Relaxed structures: NaLaZr2O6

The Na and La atoms of NaLaZr2O6 were arranged in different patterns on the sites that they share. All patterns used one cell of 20 atoms with 4 of these sites, and the atoms and the lattice relaxed.

NaLaZr2O6 (Pmma), Pmma order with 67% unlike pairs, unstable to distortion according to a learned potential, relaxed in PBE (VASP):
{"group": "Pmma", "cell": {"a": 8.131, "b": 5.845, "c": 5.8}, "sites": [["La", "2f", 0.25, 0.5, 0.0112], ["Na", "2e", 0.25, 0, 0.48], ["O", "2e", 0.25, 0, 0.9034], ["O", "2f", 0.25, 0.5, 0.6008], ["O", "8l", 0.0539, 0.2634, 0.2374], ["Zr", "2a", 0, 0, 0], ["Zr", "2d", 0, 0.5, 0.5]]}

NaLaZr2O6 (Pmma), Pmma order with 33% unlike pairs, unstable to distortion according to a learned potential, relaxed in PBE (VASP):
{"group": "Pmma", "cell": {"a": 5.805, "b": 8.211, "c": 5.758}, "sites": [["La", "2f", 0.25, 0.5, 0.7545], ["Na", "2e", 0.25, 0, 0.7259], ["O", "2e", 0.25, 0, 0.1445], ["O", "2f", 0.25, 0.5, 0.346], ["O", "4g", 0, 0.318, 0], ["O", "4h", 0, 0.2149, 0.5], ["Zr", "4k", 0.25, 0.2372, 0.2482]]}
